Relaxed structures from a DFT study of interstitial Al in SiO2 (P3221)

They can include metastable forms and reference structures, such as a clean host or a free molecule. Learned potentials proposed many of the starting structures, and made any amorphous part.

A periodic cell (AlO48Si24, atomic moments summing to 0.4 μB), relaxed in r2SCAN:
73
Lattice="-4.9196 -8.521 0 -9.8392 0 0 0 0 -10.8317" pbc="T T T"
Si -11.086 -2.203 -10.804
Si -8.698 -6.329 -10.695
Al -4.93 -8.303 -10.513
O -9.681 -1.81 -10.059
O -4.72 -1.749 -10.149
O -10.131 -6.641 -10.033
O -12.657 -5.876 -9.917
O -7.179 -2.558 -9.755
O -2.322 -2.644 -9.737
O -7.561 -6.326 -9.572
Si -11.409 -6.461 -9.079
Si -8.568 -2.399 -8.976
Si -3.718 -2.264 -8.997
O -5.431 -7.988 -8.894
O -11.803 -7.901 -8.466
O -9.123 -3.81 -8.456
Si -6.527 -6.906 -8.433
O -4.261 -3.591 -8.295
O -3.462 -1.073 -7.955
O -11.058 -5.455 -7.852
O -8.474 -1.35 -7.769
O -5.912 -5.566 -7.738
Si -10.044 -4.368 -7.233
Si -7.595 -0.105 -7.215
Si -7.623 -8.424 -7.111
Si -5.022 -4.387 -7.116
O -10.857 -3.133 -6.591
O -13.401 -7.578 -6.382
O -8.765 -7.609 -6.296
O -5.921 -3.303 -6.32
O -6.471 -0.713 -6.244
O -9.072 -4.998 -6.109
O -3.914 -4.985 -6.099
O -1.661 -0.622 -6.077
Si -10.923 -1.986 -5.451
Si -8.533 -6.322 -5.357
Si -5.966 -1.976 -5.395
Si -13.348 -6.347 -5.337
O -6.991 -6.126 -4.901
O -4.498 -1.547 -4.851
O -9.47 -1.737 -4.79
O -11.871 -6.172 -4.705
O -2.081 -2.487 -4.276
O -6.979 -2.301 -4.177
O -4.552 -6.676 -4.15
O -9.335 -6.639 -4.014
Si -3.544 -2.154 -3.699
Si -6.05 -6.441 -3.618
Si -8.463 -2.115 -3.581
Si -10.859 -6.583 -3.509
O -4.288 -3.492 -3.234
O -11.209 -8.059 -2.96
O -6.543 -7.786 -2.857
O -8.937 -3.506 -2.9
O -6.097 -5.208 -2.578
O -8.465 -0.922 -2.474
O -10.791 -5.402 -2.409
O -3.382 -1.167 -2.414
Si -5.151 -4.041 -1.992
Si -7.46 -8.492 -1.752
Si -12.337 -8.376 -1.813
Si -9.807 -4.297 -1.802
O -12.845 -6.862 -1.55
O -6.082 -2.926 -1.294
O -10.844 -3.243 -1.127
O -8.408 -7.493 -0.954
O -4.025 -4.48 -0.915
O -8.824 -4.917 -0.667
O -1.522 -0.679 -0.599
O -6.649 -0.506 -0.545
Si -3.763 -5.985 -0.402
O -5.205 -6.66 -0.245
Si -6.154 -1.938 -0.018

A periodic cell (AlO48Si24, atomic moments summing to 0.4 μB), relaxed in r2SCAN:
73
Lattice="-4.9196 -8.521 0 -9.8392 0 0 0 0 -10.8317" pbc="T T T"
Si -8.658 -6.336 -10.708
Si -3.649 -6.252 -10.7
Si -1.182 -1.968 -10.692
O -7.093 -6.146 -10.257
O -11.988 -6.101 -10.123
O -7.193 -2.465 -10.006
O -4.746 -1.542 -9.997
O -9.645 -1.636 -9.932
O -2.3 -2.382 -9.609
O -4.637 -6.648 -9.492
O -9.492 -6.447 -9.289
Si -6.167 -6.473 -8.985
Si -8.462 -2.265 -9.037
Si -3.713 -2.144 -8.892
Si -11.027 -6.334 -8.835
O -8.829 -3.742 -8.492
O -6.64 -7.833 -8.253
O -4.273 -3.541 -8.313
O -11.456 -7.693 -8.1
O -6.213 -5.262 -7.907
O -11.102 -5.06 -7.843
O -8.103 -1.244 -7.847
O -3.598 -1.071 -7.697
Si -9.906 -4.098 -7.331
Si -5.197 -4.244 -7.18
Si -7.586 -8.423 -7.084
Si -7.422 -0.02 -7.06
O -10.505 -2.646 -6.979
O -8.532 -7.278 -6.47
O -13.47 -7.589 -6.411
O -6.024 -3.114 -6.386
O -4.302 -5.049 -6.118
O -9.189 -4.761 -6.043
O -6.463 -0.584 -5.885
O -1.752 -0.522 -5.898
Si -10.964 -1.983 -5.587
Si -3.769 -6.364 -5.363
Si -8.675 -6.127 -5.351
Si -6.029 -1.991 -5.224
O -2.276 -3.038 -5.098
O -12.183 -5.982 -4.724
O -7.239 -5.848 -4.672
O -9.643 -1.785 -4.675
O -4.566 -1.839 -4.547
O -4.825 -6.817 -4.216
O -9.719 -6.635 -4.225
O -7.129 -2.421 -4.115
Si -3.265 -2.57 -3.903
Si -11.17 -6.428 -3.539
Si -6.223 -6.376 -3.533
Si -8.626 -2.283 -3.532
O -2.157 -1.639 -3.152
O -11.881 -7.839 -3.059
O -9.143 -3.668 -2.911
O -3.801 -3.745 -2.946
O -6.897 -7.58 -2.719
O -5.942 -5.191 -2.485
O -11.14 -5.244 -2.424
O -8.587 -1.217 -2.285
Si -2.421 -0.462 -2.081
O -3.994 -0.632 -1.866
Si -12.641 -8.489 -1.798
Si -4.874 -4.2 -1.827
Si -10.042 -4.28 -1.709
Al -9.834 -7.844 -1.288
O -5.696 -2.936 -1.26
O -13.52 -7.442 -0.977
O -10.885 -3.18 -0.902
O -6.458 -0.465 -0.785
O -1.599 -0.656 -0.701
O -9.026 -4.929 -0.643
O -4.101 -4.884 -0.584
Si -6.007 -1.921 -0.076

A periodic cell (AlO48Si24, charge +3), relaxed in r2SCAN:
73
Lattice="-4.9196 -8.521 0 -9.8392 0 0 0 0 -10.8317" pbc="T T T"
Si -8.675 -6.133 -10.741
Si -6.124 -2.147 -10.742
O -9.565 -1.786 -10.401
O -12.196 -6.013 -10.07
O -4.671 -2.044 -10.092
O -4.876 -6.789 -9.951
O -9.703 -6.838 -9.736
O -7.414 -5.666 -9.651
O -2.085 -2.552 -9.668
O -7.153 -2.698 -9.455
Si -8.7 -2.104 -9.129
Si -11.119 -6.568 -9.023
Si -6.135 -6.592 -9.04
Si -3.538 -2.388 -9.006
O -6.662 -7.931 -8.397
O -11.58 -7.942 -8.342
O -3.91 -3.782 -8.253
O -9.072 -3.551 -8.339
Al -7.379 -4.264 -8.171
O -8.701 -0.984 -8.011
O -10.935 -5.438 -7.86
O -5.927 -5.379 -7.878
O -3.549 -1.245 -7.881
Si -12.596 -8.504 -7.236
Si -10.03 -4.338 -7.179
Si -2.61 -0.132 -7.214
Si -4.863 -4.317 -7.105
O -6.135 -3.268 -6.786
O -13.461 -7.321 -6.579
O -8.481 -7.563 -6.513
O -8.628 -4.999 -6.543
O -10.848 -3.327 -6.299
O -1.569 -0.752 -6.167
O -6.835 -0.805 -6.145
O -4.133 -4.896 -5.839
Si -8.376 -6.329 -5.492
Si -6.186 -2.112 -5.5
Si -13.41 -6.337 -5.289
Si -10.987 -2.035 -5.292
O -4.7 -1.848 -4.951
O -6.895 -6.096 -4.931
O -11.916 -6.183 -4.745
O -9.54 -1.765 -4.665
O -7.127 -2.74 -4.37
O -9.435 -6.513 -4.31
O -2.258 -2.388 -4.191
O -4.528 -6.854 -4.118
Si -10.881 -6.573 -3.564
Si -6.033 -6.563 -3.622
Si -8.493 -2.347 -3.581
Si -3.752 -2.13 -3.635
O -6.639 -7.915 -3.007
O -11.256 -7.989 -2.865
O -9.054 -3.707 -2.932
O -4.308 -3.457 -2.927
O -6.066 -5.401 -2.51
O -8.249 -1.228 -2.462
O -3.754 -0.912 -2.547
O -10.907 -5.483 -2.378
Si -7.612 -8.432 -1.835
Si -10.053 -4.255 -1.797
Si -5.166 -4.253 -1.837
Si -7.386 -0.067 -1.77
O -11.062 -3.104 -1.295
O -13.275 -7.422 -1.216
O -8.249 -7.144 -1.064
O -6.194 -3.277 -1.037
O -4.148 -4.887 -0.754
O -1.86 -0.647 -0.663
O -9.193 -4.737 -0.49
O -6.659 -0.734 -0.449
Si -3.674 -6.277 -0.12
Si -1.253 -2.019 -0.123

A periodic cell (AlO48Si24, charge -1), relaxed in r2SCAN:
73
Lattice="-4.9196 -8.521 0 -9.8392 0 0 0 0 -10.8317" pbc="T T T"
Si -3.656 -6.246 -10.755
Si -1.286 -2.072 -10.77
O -7.168 -5.893 -10.13
O -7.332 -2.29 -10.102
O -4.767 -1.694 -10.074
O -12.084 -6.082 -10.015
O -9.808 -1.926 -9.9
O -2.395 -2.644 -9.776
O -9.592 -6.748 -9.719
O -4.784 -6.719 -9.717
Si -8.513 -0.942 -9.728
Si -6.212 -6.572 -9
Si -3.757 -2.369 -8.985
Si -10.983 -6.539 -8.936
O -6.787 -8.024 -8.56
O -4.221 -3.764 -8.382
Al -7.346 -3.111 -8.421
O -8.841 -3.976 -8.324
O -11.287 -7.956 -8.232
O -8.114 -1.349 -7.988
O -10.927 -5.427 -7.779
O -3.572 -1.294 -7.78
O -6.123 -5.717 -7.656
Si -5.415 -4.232 -7.29
Si -2.644 -0.085 -7.261
Si -9.883 -4.341 -7.191
Si -7.354 -0.134 -7.164
O -13.301 -7.567 -6.585
O -8.468 -7.464 -6.562
O -10.728 -3.085 -6.608
O -4.19 -4.991 -6.311
O -1.581 -0.609 -6.151
O -6.48 -0.819 -6.012
O -9.094 -4.968 -5.914
O -6.025 -3.486 -5.9
Si -3.633 -6.271 -5.594
Si -10.852 -1.959 -5.472
Si -8.553 -6.374 -5.367
Si -6.001 -2.094 -5.143
O -12.009 -5.941 -4.941
O -9.41 -1.662 -4.789
O -7.129 -6.16 -4.665
O -4.508 -1.738 -4.65
O -4.587 -6.791 -4.37
O -9.612 -6.89 -4.256
O -2.001 -2.435 -4.279
O -6.999 -2.261 -3.885
Si -11.086 -6.486 -3.738
Si -5.979 -6.545 -3.615
Si -3.436 -2.256 -3.573
Si -8.552 -2.143 -3.5
O -11.759 -7.83 -3.167
O -9.116 -3.557 -2.976
O -3.88 -3.67 -2.934
O -6.418 -7.9 -2.848
O -10.965 -5.377 -2.557
O -5.844 -5.365 -2.514
O -3.402 -1.14 -2.405
O -8.626 -1.058 -2.292
Si -12.497 -8.415 -1.865
Si -10.061 -4.237 -1.858
Si -4.909 -4.248 -1.828
Si -7.431 -8.494 -1.742
O -5.843 -3.054 -1.279
O -8.39 -7.336 -1.163
O -13.339 -7.217 -1.206
O -10.988 -3.107 -1.184
O -6.383 -0.507 -0.948
O -9.125 -4.88 -0.717
O -4.099 -4.826 -0.564
O -1.678 -0.617 -0.529
Si -6.036 -1.89 -0.196
Si -8.577 -6.213 -0.011

A periodic cell (AlO48Si24, atomic moments summing to 0.4 μB), relaxed in r2SCAN:
73
Lattice="-4.9196 -8.521 0 -9.8392 0 0 0 0 -10.8317" pbc="T T T"
Si -13.425 -6.233 -10.797
Si -1.321 -2.116 -10.78
O -7.114 -5.952 -10.189
O -11.991 -6.075 -10.094
O -7.375 -2.217 -10.104
O -4.771 -1.74 -10.062
O -9.84 -1.9 -9.92
Si -8.568 -0.889 -9.762
O -9.52 -6.772 -9.657
O -4.678 -6.63 -9.68
O -2.39 -2.704 -9.74
Si -10.943 -6.516 -8.952
Si -6.139 -6.526 -9.037
Si -3.73 -2.324 -8.967
O -6.649 -7.959 -8.493
Al -7.401 -2.985 -8.421
O -4.207 -3.688 -8.262
O -11.327 -7.907 -8.231
O -8.778 -3.97 -8.237
O -8.13 -1.3 -7.961
O -10.916 -5.387 -7.806
O -3.53 -1.205 -7.819
O -6.089 -5.552 -7.742
Si -9.883 -4.327 -7.157
Si -5.203 -4.324 -7.171
Si -7.409 -0.043 -7.162
Si -2.584 -0.03 -7.248
O -13.369 -7.463 -6.604
O -8.41 -7.395 -6.579
O -10.743 -3.066 -6.614
O -6.191 -3.229 -6.413
O -1.585 -0.596 -6.106
O -4.248 -4.942 -6.017
O -9.124 -4.952 -5.86
O -6.569 -0.675 -5.945
Si -13.459 -6.31 -5.45
Si -10.878 -1.967 -5.45
Si -8.519 -6.348 -5.349
Si -6.076 -2.049 -5.27
O -11.973 -5.985 -4.898
O -4.554 -1.897 -4.799
O -7.073 -6.113 -4.677
O -9.445 -1.689 -4.748
O -4.572 -6.854 -4.26
O -2.054 -2.476 -4.295
O -9.549 -6.92 -4.24
O -7.032 -2.456 -4.047
Si -11.023 -6.536 -3.707
Si -6.001 -6.582 -3.562
Si -3.509 -2.304 -3.633
Si -8.543 -2.224 -3.514
O -11.698 -7.895 -3.178
O -3.963 -3.7 -2.971
O -9.113 -3.616 -2.954
O -6.496 -7.95 -2.867
O -10.941 -5.444 -2.516
O -3.528 -1.145 -2.504
O -5.876 -5.425 -2.44
O -8.514 -1.137 -2.309
Si -12.453 -8.442 -1.871
Si -10.053 -4.285 -1.827
Si -4.942 -4.268 -1.817
Si -2.614 -0.026 -1.781
O -5.88 -3.077 -1.257
O -8.454 -7.371 -1.175
O -13.324 -7.249 -1.226
O -11 -3.159 -1.175
O -6.351 -0.492 -0.913
O -9.12 -4.904 -0.671
O -4.05 -4.817 -0.595
O -1.807 -0.702 -0.564
Si -6.045 -1.895 -0.186
Si -8.56 -6.253 -0.009

A periodic cell (AlO48Si24, charge +2, atomic moments summing to 0.6 μB), relaxed in r2SCAN:
73
Lattice="-4.9196 -8.521 0 -9.8392 0 0 0 0 -10.8317" pbc="T T T"
Si -13.424 -6.291 -10.798
O -7.098 -6.04 -10.326
O -9.454 -1.718 -10.299
O -11.951 -6.146 -10.184
O -4.485 -1.832 -10.238
O -6.967 -2.44 -9.687
O -9.491 -6.752 -9.601
O -4.61 -6.557 -9.558
O -1.994 -2.473 -9.649
Si -8.164 -1.151 -9.576
Si -6.125 -6.306 -9.095
Si -10.954 -6.534 -8.976
Si -3.428 -2.138 -9.038
O -11.418 -7.948 -8.298
O -6.138 -4.829 -8.232
O -8.87 -3.963 -8.156
O -3.91 -3.449 -8.206
O -6.539 -7.474 -8.101
Al -7.344 -3.266 -8.104
O -3.426 -0.89 -8.038
O -8.096 -1.365 -7.859
O -11.02 -5.42 -7.818
Si -4.95 -4.156 -7.257
Si -7.518 -8.35 -7.151
Si -10.05 -4.323 -7.13
Si -7.41 -0.024 -7.11
O -10.937 -3.053 -6.665
O -6.093 -3.028 -6.698
O -13.431 -7.514 -6.591
O -8.589 -7.367 -6.466
O -4.331 -5.057 -6.132
O -1.684 -0.573 -6.048
O -6.522 -0.584 -5.901
O -9.305 -4.906 -5.811
Si -10.965 -1.972 -5.462
Si -3.709 -6.395 -5.421
Si -8.662 -6.278 -5.271
Si -6.046 -1.998 -5.322
O -4.53 -1.961 -4.855
O -9.47 -1.786 -4.86
O -12.098 -6.112 -4.79
O -7.166 -5.992 -4.728
O -4.723 -6.895 -4.29
O -2.065 -2.509 -4.255
O -7.06 -2.583 -4.24
O -9.619 -6.85 -4.108
Si -6.158 -6.592 -3.612
Si -11.106 -6.541 -3.574
Si -3.534 -2.375 -3.625
Si -8.561 -2.337 -3.641
O -4.066 -3.787 -3.06
O -6.744 -7.959 -3.008
O -9.098 -3.719 -3.027
O -11.628 -7.913 -2.902
O -11.083 -5.373 -2.465
O -8.513 -1.23 -2.457
O -5.968 -5.512 -2.428
O -3.6 -1.269 -2.446
Si -4.981 -4.379 -1.872
Si -10.058 -4.287 -1.855
Si -7.629 -0.07 -1.792
Si -2.71 -0.065 -1.818
O -5.901 -3.202 -1.225
O -10.912 -3.082 -1.214
O -8.604 -7.487 -1.149
O -13.485 -7.535 -1.008
O -9.145 -4.948 -0.701
O -4.027 -4.933 -0.698
O -1.723 -0.607 -0.652
O -6.677 -0.746 -0.616
Si -5.894 -2.079 -0.108
Si -10.938 -1.969 -0.062
Si -8.604 -6.308 -0.047

A periodic cell (AlO108Si54, charge +3), relaxed in r2SCAN:
163
Lattice="7.3794 -4.2605 -10.8317 0 8.521 -10.8317 7.3794 4.2605 10.8317" pbc="T T T"
O 8.78 5.444 -17.402
O 5.691 3.642 -16.892
Si 6.211 2.254 -16.244
O 7.687 2.489 -15.64
O 7.695 6.018 -15.064
Si 8.68 1.987 -14.465
Si 6.226 6.242 -14.437
Si 11.172 6.186 -14.423
O 8.127 0.594 -13.847
O 10.629 4.82 -13.789
O 5.692 4.851 -13.821
O 8.737 3.079 -13.277
O 6.256 7.355 -13.264
O 11.318 7.267 -13.19
Si 7.181 0.019 -12.69
Si 4.769 4.224 -12.654
Si 9.666 4.225 -12.627
O 6.274 1.122 -11.982
O 3.829 5.379 -12.011
O 8.741 5.393 -12.011
O 8.159 -0.65 -11.535
O 5.697 3.629 -11.473
O 10.606 3.637 -11.451
O 3.298 7.886 -11.499
O 8.142 7.893 -11.476
O 13.272 7.922 -11.501
Si 6.221 2.255 -10.819
Si 13.505 6.351 -10.825
Si 3.808 6.48 -10.846
Si 8.657 6.506 -10.845
O 7.696 2.464 -10.205
O 5.221 6.733 -10.157
O 10.129 6.755 -10.208
O 7.527 -2.702 -9.864
O 5.234 1.736 -9.652
O 10.157 1.738 -9.655
O 2.692 6.049 -9.74
O 7.688 6 -9.658
O 12.539 6.03 -9.641
Si 6.098 -2.244 -8.964
Si 3.769 1.967 -9.018
Si 8.694 1.983 -9.03
Si 6.237 6.226 -8.997
Si 11.041 6.244 -8.989
Si 1.327 6.26 -8.963
O 8.189 0.574 -8.405
O 5.695 4.838 -8.392
O 10.579 4.847 -8.373
O 3.215 9.101 -8.399
O 8.148 9.11 -8.377
O 13.049 9.092 -8.419
O 3.816 3.087 -7.853
O 1.34 7.42 -7.867
O 6.413 -1.189 -7.846
O 8.718 3.081 -7.849
O 6.28 7.348 -7.837
O 11.165 7.373 -7.849
Si 7.288 0.022 -7.186
Si 4.756 4.236 -7.224
Si 9.636 4.233 -7.2
Si 2.319 8.534 -7.174
Si 7.215 8.5 -7.206
Si 12.103 8.501 -7.193
O 6.297 1.133 -6.587
O 11.188 1.13 -6.57
O 3.806 5.397 -6.616
O 8.713 5.4 -6.591
O 13.63 5.415 -6.602
O 6.282 9.664 -6.586
O 11.216 9.697 -6.594
O 0.783 3.674 -6.127
O 3.228 -0.601 -6.036
O 8.206 -0.589 -6.014
O 5.69 3.641 -6.049
O 10.576 3.631 -6.034
O 3.235 7.884 -6.034
O 8.144 7.901 -6.026
Si 1.312 2.298 -5.465
Si 3.773 -1.978 -5.407
Si 8.71 -1.98 -5.37
Si 11.111 2.249 -5.408
Si 6.229 2.261 -5.421
Si 3.768 6.484 -5.419
Si 8.674 6.506 -5.412
O 5.24 -1.763 -4.784
O 7.696 2.478 -4.795
O 12.586 2.497 -4.788
O 2.765 2.554 -4.812
O 5.232 6.716 -4.793
O 10.146 6.745 -4.795
O 10.169 -1.758 -4.713
O 5.219 1.767 -4.251
O 2.762 5.987 -4.257
O 10.154 1.731 -4.21
O 7.695 5.981 -4.237
O 12.605 6.003 -4.243
O 5.254 10.244 -4.227
O 10.163 10.31 -4.216
Si 13.61 2.019 -3.656
Si 8.67 1.972 -3.61
Si 3.762 2.059 -3.65
Si 6.222 6.197 -3.629
Si 11.132 6.234 -3.62
Si 8.682 10.478 -3.622
O 8.142 0.585 -2.979
O 13.135 0.612 -2.967
O 3.167 0.678 -3.008
O 5.678 4.824 -2.987
O 10.601 4.848 -2.991
O 8.164 9.108 -2.961
O 6.284 7.316 -2.453
O 3.783 3.101 -2.417
O 8.717 3.088 -2.444
O 13.661 3.069 -2.423
O 11.198 7.347 -2.449
O 8.724 11.597 -2.395
Si 2.407 -0.098 -1.874
Si 12.134 0.014 -1.875
Si 7.202 -0.016 -1.809
Si 9.652 4.247 -1.833
Si 4.748 4.251 -1.799
Si 7.255 8.417 -1.827
O 6.268 1.136 -1.174
O 3.806 5.396 -1.172
O 8.733 5.388 -1.166
O 6.31 9.59 -1.16
O 11.269 1.084 -1.09
O 1.301 0.926 -0.988
O 10.601 3.615 -0.677
O 5.668 3.632 -0.626
O 8.165 7.879 -0.619
Al 0.049 0.06 -0.028
Si 1.355 2.344 0.003
Si 6.224 2.252 -0.008
Si 11.089 2.267 0.016
Si 3.762 6.509 0.001
Si 8.689 6.482 0.019
O 7.675 2.487 0.647
O 5.235 6.737 0.618
O 10.149 6.732 0.647
O 2.732 2.48 0.721
O 12.563 2.526 0.665
O 7.614 11.195 0.654
O 5.214 1.734 1.154
O 10.125 1.741 1.184
O 7.685 5.998 1.187
Si 8.655 1.981 1.827
Si 6.211 6.22 1.8
Si 3.808 1.967 1.869
O 8.011 9.18 2.348
O 10.629 4.833 2.439
O 5.681 4.845 2.453
O 3.835 3.074 3.025
O 8.738 3.096 2.993
O 6.245 7.357 2.957
Si 4.763 4.253 3.641
Si 9.676 4.253 3.61
Si 7.156 8.514 3.587
O 8.749 5.418 4.232
O 5.691 3.645 4.819
Si 6.226 2.248 5.418
O 7.685 2.497 6.073
O 7.701 6.071 6.563

A periodic cell (AlO108Si54, charge +1), relaxed in r2SCAN:
163
Lattice="7.3794 -4.2605 -10.8317 0 8.521 -10.8317 7.3794 4.2605 10.8317" pbc="T T T"
O 6 4.559 -18.91
O 8.646 5.557 -17.632
Si 6.14 2.247 -16.109
O 10.19 6.543 -15.702
O 7.635 2.59 -15.585
O 7.658 5.923 -15.152
Si 8.663 2.034 -14.464
Si 6.202 6.238 -14.468
Si 11.181 6.195 -14.446
O 8.132 0.619 -13.915
O 10.653 4.837 -13.772
O 5.648 4.883 -13.817
O 11.157 7.403 -13.38
O 8.764 3.095 -13.25
O 6.337 7.359 -13.319
Si 7.293 0.017 -12.682
Si 4.799 4.24 -12.601
Si 9.696 4.244 -12.608
O 6.393 1.173 -12.009
O 8.759 5.406 -12.003
O 3.861 5.353 -11.905
O 8.367 -0.609 -11.63
O 5.845 3.673 -11.508
O 3.335 7.899 -11.545
O 8.177 7.905 -11.486
O 13.027 7.891 -11.538
O 10.623 3.648 -11.432
Si 13.58 6.532 -10.888
Si 6.295 2.28 -10.828
Si 3.821 6.546 -10.823
Si 8.71 6.53 -10.837
O 5.274 6.801 -10.174
O 10.182 6.761 -10.226
O 7.735 2.452 -10.13
O 7.751 -2.275 -9.699
Si 6.29 -0.852 -9.675
O 5.213 1.891 -9.693
O 12.638 6.049 -9.67
O 10.217 1.785 -9.604
O 7.727 6.044 -9.648
O 2.788 6.159 -9.63
Si 1.292 6.4 -9.096
Si 8.762 2.039 -8.962
Si 3.752 2.081 -9.048
Si 6.267 6.272 -9.009
Si 11.169 6.277 -9.039
O 5.717 4.883 -8.403
O 10.665 4.885 -8.397
O 8.092 9.179 -8.388
O 0.805 5.129 -8.26
O 3.403 9.265 -8.321
O 8.322 0.668 -8.217
Al 7.284 -2.888 -8.107
O 1.31 7.734 -8.114
O 3.789 3.187 -7.87
O 11.191 7.383 -7.863
O 6.576 -1.234 -7.792
O 8.771 3.188 -7.833
O 6.314 7.357 -7.809
Si 2.386 8.611 -7.293
Si 4.761 4.303 -7.239
Si 9.722 4.331 -7.209
Si 7.225 8.539 -7.191
Si 7.336 0.071 -7.099
Si 12.146 8.452 -7.127
O 11.251 9.723 -6.678
O 6.291 1.151 -6.555
O 3.85 5.486 -6.618
O 8.799 5.498 -6.597
O 6.261 9.674 -6.568
O 11.219 1.21 -6.523
O 13.626 5.467 -6.508
O 3.258 -0.588 -6.084
O 0.776 3.691 -6.069
O 5.681 3.666 -6.072
O 3.096 7.933 -6.051
O 10.632 3.721 -6.022
O 8.201 7.971 -6.027
O 8.221 -0.539 -5.891
O 12.8 7.857 -5.765
Si 3.775 -1.988 -5.473
Si 8.686 -1.979 -5.375
Si 1.306 2.304 -5.435
Si 6.217 2.305 -5.403
Si 11.155 2.346 -5.371
Si 3.741 6.562 -5.427
Si 8.709 6.572 -5.393
O 5.241 -1.754 -4.82
O 7.685 2.52 -4.775
O 2.764 2.555 -4.79
O 5.186 6.86 -4.793
O 12.618 2.587 -4.739
O 10.149 6.743 -4.68
O 7.644 6.042 -4.295
O 2.736 6.05 -4.284
O 10.162 10.265 -4.308
O 5.22 1.798 -4.245
O 10.151 1.834 -4.214
O 5.273 10.255 -4.219
O 12.614 5.892 -4.093
Si 3.75 2.03 -3.624
Si 8.676 2.018 -3.594
Si 13.617 2.024 -3.6
Si 6.191 6.293 -3.649
Si 8.708 10.499 -3.648
Si 11.136 6.208 -3.512
O 3.223 0.632 -3.022
O 8.185 0.599 -3.001
O 13.06 0.631 -3.011
O 5.623 4.907 -3.049
O 8.157 9.125 -3.006
O 10.574 4.829 -2.9
O 6.274 7.375 -2.457
O 8.794 11.599 -2.466
O 3.809 3.121 -2.432
O 8.684 3.096 -2.39
O 13.716 3.091 -2.381
O 11.234 7.329 -2.348
Si 12.106 0.004 -1.867
Si 2.347 -0.031 -1.844
Si 7.251 -0.007 -1.827
Si 4.758 4.282 -1.833
Si 7.212 8.527 -1.836
Si 9.637 4.223 -1.735
O 6.319 1.147 -1.189
O 11.172 1.139 -1.212
O 6.258 9.665 -1.208
O 1.409 1.075 -1.129
O 3.837 5.411 -1.143
O 8.72 5.396 -1.12
O 5.749 3.669 -0.711
O 8.138 7.924 -0.657
O 10.575 3.598 -0.571
Si 1.449 2.288 -0.082
Si 6.301 2.304 -0.06
Si 11.089 2.179 0.019
Si 3.801 6.531 0.022
Si 8.681 6.557 -0.001
O 7.691 11.043 0.526
O 2.892 2.493 0.589
O 7.754 2.55 0.579
O 5.276 6.765 0.62
O 10.145 6.829 0.607
O 12.52 2.325 0.755
O 10.104 1.639 1.165
O 5.348 1.843 1.17
O 7.731 6.083 1.216
Si 8.676 2.009 1.795
Si 3.9 2.108 1.787
Si 6.267 6.345 1.825
O 10.661 4.937 2.431
O 5.772 4.994 2.549
O 8.783 3.156 2.929
O 3.866 3.252 2.917
O 6.315 7.542 2.904
Si 9.708 4.304 3.582
Si 7.223 8.644 3.641
Si 4.795 4.352 3.655
O 8.772 5.448 4.231
O 5.668 3.653 4.819
Si 6.236 2.273 5.426
O 7.708 2.515 6.03
O 7.687 6.052 6.564
